Crystal record: NaRuFeP2 (I-4m2)

This crystal was modelled from SrRuFeP2 (I-4m2) by replacing Sr by Na.

How was it computed?
We optimised the atoms and lattice with plane-wave r2SCAN in VASP, keeping the symmetry. We then ran RPA@r2SCAN (VASP) on the result. For comparison we relaxed it with PBEsol (VASP).

Computing times, on virtual CPUs of a shared AMD EPYC server
Method | k-points | One run
r2SCAN (VASP) | 11×11×11 | not given
r2SCAN (GPAW) | 11×11×11 | 1.9 min on 8 CPUs
PBEsol (VASP) | 11×11×11 | not given
SCAN (VASP) | 11×11×11 | not given
MS-B86bl (VASP) | 11×11×11 | not given
RPA@r2SCAN (VASP) | n/a | not given
PBEsol+DMFT (w2dynamics) | 12×12×12 | not given
One run is the wall time to compute the 5-atom cell from scratch, at fixed geometry with those k-points, plus any analysis of its bands, orbitals and charges, which differs between methods. The RPA's time for a cell covers about twenty starts of its program, on the primitive cell and several k-meshes, which count as one run. DMFT's k-points and times are for primitive cells, which can have fewer atoms, and one run covers its bands and all the iterations of its loop.

The properties listed below are for a state with no moment on Fe. The formation energy's elemental references include orthorhombic P. The RPA's numerical error is about 5 meV per atom in a crystal with a clear gap and 15 in one without, or at times three times that, so it doesn't resolve smaller differences. Its formation energies count from magnetic elements whose own energies can be 0.1 to 0.2 eV per atom off. The density of states is a broadened average over interpolated bands, and can be 20% or more from the value at the Fermi level itself.

Where are the atoms?
The crystal is tetragonal (I-4m2). Its primitive cell in POSCAR format:
NaRuFeP2
1.0
0 -3.9023 0
-3.9023 0 0
1.9511 -1.9511 -4.7693
P Fe Na Ru
2 1 1 1
Direct
0.3689 0.6311 0.2622
0.6311 0.3689 0.7378
0.25 0.25 0.5
0 0 0
0.75 0.75 0.5

What does the calculation predict?
Property | Method and value
Formation energy (eV/atom) | r2SCAN gives −0.515, PBEsol gives −0.574, RPA@r2SCAN gives −0.464
Volume per atom (Å³) | r2SCAN gives 14.53, PBEsol gives 14.34
Density of states at E_F (states/eV per atom) | r2SCAN gives 0.58, PBEsol gives 0.61

It has no band gap in r2SCAN, and the states at the Fermi level are mainly Fe d and Ru d. The hybrid HSE06 in the program VASP has no result, as it failed a test of convergence. The hybrid HSEsol in the program VASP has no result, as it failed a test of convergence. Dynamical mean-field theory (PBEsol+DMFT in w2dynamics; U = 6.6 eV and J = 0.82 eV on Fe d; U = 4.7 eV and J = 0.62 eV on Ru d; a static U of 2 eV on P p) describes the paramagnet at 600 K. Such results depend on U and J, and some true Mott insulators stay metals. The paramagnet is a Fermi liquid. It has a mass enhancement of 1.4 and no large unscreened d moment.

What is known of its stability?
At 0 K, the machine-learned potential PET-OMat-S finds no imaginary vibration in a supercell of 40 atoms.